Relaxed structures: Mg2CdZnO4

Hydrostatic pressure was applied to Mg2CdZnO4. The atoms and the lattice relaxed at each pressure.

Mg2CdZnO4 (P3m1), relaxed in LDA (VASP):
{"group": "P3m1", "cell": {"a": 3.286, "c": 10.669}, "sites": [["Cd", "1b", "1/3", "2/3", 0.5064], ["Mg", "1c", "2/3", "1/3", 0.234], ["Mg", "1c", "2/3", "1/3", 0.7629], ["O", "1b", "1/3", "2/3", 0.183], ["O", "1b", "1/3", "2/3", 0.7111], ["O", "1c", "2/3", "1/3", 0.4159], ["O", "1c", "2/3", "1/3", 0.946], ["Zn", "1b", "1/3", "2/3", 0.0013]]}

Mg2CdZnO4 (P3m1), at 1.5 GPa, relaxed in LDA (VASP):
{"group": "P3m1", "cell": {"a": 3.273, "c": 10.638}, "sites": [["Cd", "1b", "1/3", "2/3", 0.5067], ["Mg", "1c", "2/3", "1/3", 0.2339], ["Mg", "1c", "2/3", "1/3", 0.763], ["O", "1b", "1/3", "2/3", 0.1829], ["O", "1b", "1/3", "2/3", 0.7113], ["O", "1c", "2/3", "1/3", 0.4156], ["O", "1c", "2/3", "1/3", 0.9459], ["Zn", "1b", "1/3", "2/3", 0.0013]]}

Mg2CdZnO4 (P3m1), at 3 GPa, relaxed in LDA (VASP):
{"group": "P3m1", "cell": {"a": 3.26, "c": 10.607}, "sites": [["Cd", "1b", "1/3", "2/3", 0.5071], ["Mg", "1c", "2/3", "1/3", 0.2338], ["Mg", "1c", "2/3", "1/3", 0.763], ["O", "1b", "1/3", "2/3", 0.1829], ["O", "1b", "1/3", "2/3", 0.7115], ["O", "1c", "2/3", "1/3", 0.4154], ["O", "1c", "2/3", "1/3", 0.9458], ["Zn", "1b", "1/3", "2/3", 0.0012]]}

Mg2CdZnO4 (P3m1), at 6 GPa, relaxed in LDA (VASP):
{"group": "P3m1", "cell": {"a": 3.236, "c": 10.55}, "sites": [["Cd", "1b", "1/3", "2/3", 0.5077], ["Mg", "1c", "2/3", "1/3", 0.2336], ["Mg", "1c", "2/3", "1/3", 0.7631], ["O", "1b", "1/3", "2/3", 0.1829], ["O", "1b", "1/3", "2/3", 0.7118], ["O", "1c", "2/3", "1/3", 0.4148], ["O", "1c", "2/3", "1/3", 0.9456], ["Zn", "1b", "1/3", "2/3", 0.0011]]}
